Relaxed structures: CaFeP2O7

In CaFeP2O7, one P atom in 8 (site 1 of 2) was replaced by Si, Ge or As. All runs used one cell of 44 atoms, in which the atoms and the lattice relaxed.

Si substituting for P (site 1 of 2) in CaFeP2O7 (P-1), 1 in 8, spin-polarized, relaxed in PBEsol:
44
Lattice="-0.3075 -3.9154 6.0962 5.5584 -6.2515 0.4569 7.528 6.4975 0.2079" pbc="T T T"
O 7.201 4.571 0.853
O 6.198 -1.836 0.983
O 4.619 0.174 1.011
O 2.508 -2.022 1.321
Fe 2.56 -0.003 1.309
O 11.15 0.306 1.351
O 9.124 -1.941 1.637
Fe 9.072 0.078 1.63
P 5.713 -0.629 1.746
O 8.874 2.18 1.874
Ca 6.502 2.594 1.875
O 7.926 -4.216 1.956
Ca 5.579 -3.779 2.098
P 12.252 -0.491 2.077
P 2.193 -3.182 2.244
O 6.841 0.28 2.258
O 5.852 -6.079 2.388
P 8.734 -3.061 2.589
O 3.426 -3.707 2.986
O 5.028 -1.29 3.05
O 9.955 -3.603 3.356
O 1.212 -2.489 3.38
O 11.581 -1.171 3.383
O 2.819 -0.062 3.409
O 7.718 -2.398 3.636
O 9.355 0.026 3.742
P 4.034 -0.597 4.177
O 6.955 2.416 4.397
O 5.819 -3.997 4.512
P 10.573 -0.499 4.508
P 0.548 -3.162 4.694
Ca 7.241 0.086 4.743
O 4.888 0.533 4.761
Ca 6.263 -6.228 4.858
O 3.882 -5.87 4.908
Si 7.022 -3.032 5.043
Fe 3.774 -3.777 5.069
O 3.687 -1.753 5.088
O 1.672 -3.95 5.408
Fe 10.172 -3.668 5.443
O 10.257 -1.656 5.43
O 8.204 -3.866 5.809
O 6.533 -1.745 5.825
O 5.618 -8.214 5.927

Ge substituting for P (site 1 of 2) in CaFeP2O7 (P-1), 1 in 8, spin-polarized, relaxed in PBEsol:
44
Lattice="-0.2892 -3.9275 6.1295 5.563 -6.2564 0.4868 7.562 6.529 0.2407" pbc="T T T"
O 7.255 4.617 0.884
O 6.234 -1.813 0.995
O 4.624 0.169 1.017
Fe 2.571 0.006 1.335
O 2.51 -2.019 1.36
O 11.204 0.34 1.414
O 9.227 -1.947 1.685
Fe 9.142 0.079 1.714
P 5.73 -0.613 1.762
O 8.914 2.206 1.939
O 7.966 -4.202 2.01
Ca 6.546 2.655 1.967
Ca 5.608 -3.759 2.133
P 12.309 -0.454 2.14
P 2.202 -3.188 2.274
O 6.844 0.313 2.276
O 5.872 -6.074 2.424
P 8.785 -3.049 2.639
O 3.435 -3.715 3.015
O 5.044 -1.286 3.062
O 9.985 -3.606 3.433
O 1.218 -2.499 3.42
O 11.638 -1.141 3.45
O 2.835 -0.053 3.443
O 7.759 -2.33 3.635
O 9.399 0.042 3.805
P 4.057 -0.594 4.2
O 5.763 -4.064 4.518
O 6.998 2.439 4.468
P 10.613 -0.489 4.577
P 0.561 -3.174 4.737
Ca 7.27 0.115 4.787
O 4.925 0.531 4.777
Ca 6.258 -6.274 4.892
O 3.874 -5.898 4.967
Fe 3.77 -3.788 5.108
Ge 7.036 -3.042 5.148
O 3.711 -1.757 5.104
O 1.682 -3.961 5.453
Fe 10.253 -3.673 5.52
O 10.294 -1.659 5.482
O 8.324 -3.925 5.943
O 6.512 -1.639 5.942
O 5.631 -8.233 6.001

As substituting for P (site 1 of 2) in CaFeP2O7 (P-1), 1 in 8, spin-polarized, relaxed in PBEsol:
44
Lattice="-0.243 -3.926 6.0894 5.6042 -6.273 0.5154 7.5696 6.5071 0.2834" pbc="T T T"
O 7.263 4.567 0.917
O 6.274 -1.836 1.021
O 4.699 0.18 1.066
O 2.575 -2.053 1.334
Fe 2.633 -0.009 1.274
O 11.314 0.327 1.491
O 9.249 -1.955 1.703
Fe 9.252 0.093 1.704
P 5.782 -0.639 1.801
O 8.938 2.182 1.975
Ca 6.565 2.623 2.049
O 7.969 -4.198 2.074
Ca 5.576 -3.804 2.103
P 12.387 -0.511 2.215
P 2.241 -3.199 2.26
O 6.899 0.284 2.317
O 5.944 -6.117 2.461
P 8.851 -3.074 2.64
O 3.445 -3.73 3.042
O 5.097 -1.326 3.09
O 1.237 -2.49 3.388
O 2.892 -0.08 3.434
O 10.029 -3.619 3.457
O 11.698 -1.204 3.506
O 7.839 -2.299 3.695
O 9.486 0.029 3.836
P 4.098 -0.614 4.217
O 5.871 -4.033 4.519
O 6.991 2.445 4.451
P 10.682 -0.511 4.628
P 0.563 -3.168 4.687
Ca 7.355 0.157 4.768
O 4.979 0.507 4.784
Ca 6.357 -6.307 4.88
O 3.972 -5.904 4.944
As 7.117 -3.058 5.115
O 3.751 -1.761 5.137
Fe 3.715 -3.81 5.203
O 1.633 -4.008 5.408
O 10.329 -1.663 5.542
Fe 10.331 -3.699 5.62
O 8.306 -3.992 5.883
O 6.609 -1.706 5.919
O 5.687 -8.24 5.981
